Relaxed structures: CoNi

The amount of Fe in CoNi was varied, by putting it in place of one Ni atom in cells of 32, 16 and 8 atoms. In each cell the atoms and the lattice relaxed.

CoNi (P4/mmm), spin-polarized, relaxed in LDA (Quantum ESPRESSO):
{"group": "P4/mmm", "cell": {"a": 2.398, "c": 3.488}, "sites": [["Co", "1a", 0, 0, 0], ["Ni", "1d", 0.5, 0.5, 0.5]]}

Fe substituting for Ni in CoNi (P4/mmm), 6.25% Fe, spin-polarized, relaxed in PBEsol (VASP):
{"group": "I4/mmm", "cell": {"a": 9.715, "c": 7.056}, "sites": [["Co", "16k", 0.1247, 0.3753, 0.25], ["Co", "16m", 0.125, 0.125, 0.2502], ["Fe", "2a", 0, 0, 0], ["Ni", "2b", 0, 0, 0.5], ["Ni", "4c", 0, 0.5, 0], ["Ni", "8h", 0.2495, 0.2495, 0], ["Ni", "8i", 0, 0.2515, 0], ["Ni", "8j", 0, 0.2505, 0.5]]}

Fe substituting for Ni in CoNi (P4/mmm), 12.5% Fe, spin-polarized, relaxed in PBEsol (VASP):
{"group": "I4/mmm", "cell": {"a": 6.875, "c": 7.06}, "sites": [["Co", "16n", 0, 0.2495, 0.2511], ["Fe", "2a", 0, 0, 0], ["Ni", "2b", 0, 0, 0.5], ["Ni", "4c", 0, 0.5, 0], ["Ni", "8h", 0.2491, 0.2491, 0.5]]}

Fe substituting for Ni in CoNi (P4/mmm), 25% Fe, spin-polarized, relaxed in PBEsol (VASP):
{"group": "I4/mmm", "cell": {"a": 4.879, "c": 7.036}, "sites": [["Co", "8f", 0.25, 0.25, 0.25], ["Fe", "2b", 0, 0, 0.5], ["Ni", "2a", 0, 0, 0], ["Ni", "4c", 0, 0.5, 0]]}

Fe substituting for Ni in CoNi (P4/mmm), 25% Fe, spin-polarized, relaxed in LDA (Quantum ESPRESSO):
{"group": "I4/mmm", "cell": {"a": 4.831, "c": 6.937}, "sites": [["Co", "8f", 0.25, 0.25, 0.25], ["Fe", "2b", 0, 0, 0.5], ["Ni", "2a", 0, 0, 0], ["Ni", "4c", 0, 0.5, 0]]}
